Relaxed structures: Pt2NiPdGe2

In Pt2NiPdGe2, every Pd atom was replaced by V or Co. Each began in the structure of Pt2NiPdGe2, and the atoms and the lattice relaxed within its symmetry.

Pt2VNiGe2 (P-4m2), spin-polarized, unstable to distortion according to a learned potential, relaxed in r2SCAN (VASP) (doubtful):
{"group": "P-4m2", "cell": {"a": 3.784, "c": 6.249}, "sites": [["Ge", "2g", 0, 0.5, 0.7046], ["Ni", "1b", 0.5, 0.5, 0], ["Pt", "2g", 0, 0.5, 0.3014], ["V", "1a", 0, 0, 0]]}

Pt2CoNiGe2 (P-4m2), relaxed in r2SCAN (VASP):
{"group": "P-4m2", "cell": {"a": 3.633, "c": 6.148}, "sites": [["Co", "1a", 0, 0, 0], ["Ge", "2g", 0, 0.5, 0.7582], ["Ni", "1b", 0.5, 0.5, 0], ["Pt", "2g", 0, 0.5, 0.3603]]}

Pt2CoNiGe2 (P-4m2), held on the lattice of Pt2NiPdGe2, relaxed in PBEsol (Quantum ESPRESSO):
{"group": "P-4m2", "cell": {"a": 3.679, "c": 6.33}, "sites": [["Co", "1a", 0, 0, 0], ["Ge", "2g", 0, 0.5, 0.7577], ["Ni", "1b", 0.5, 0.5, 0], ["Pt", "2g", 0, 0.5, 0.363]]}

Pt2CoNiGe2 (P-4m2), held on the lattice of Pt2NiPdGe2, relaxed in r2SCAN (VASP):
{"group": "P-4m2", "cell": {"a": 3.708, "c": 6.347}, "sites": [["Co", "1a", 0, 0, 0], ["Ge", "2g", 0, 0.5, 0.7586], ["Ni", "1b", 0.5, 0.5, 0], ["Pt", "2g", 0, 0.5, 0.3635]]}
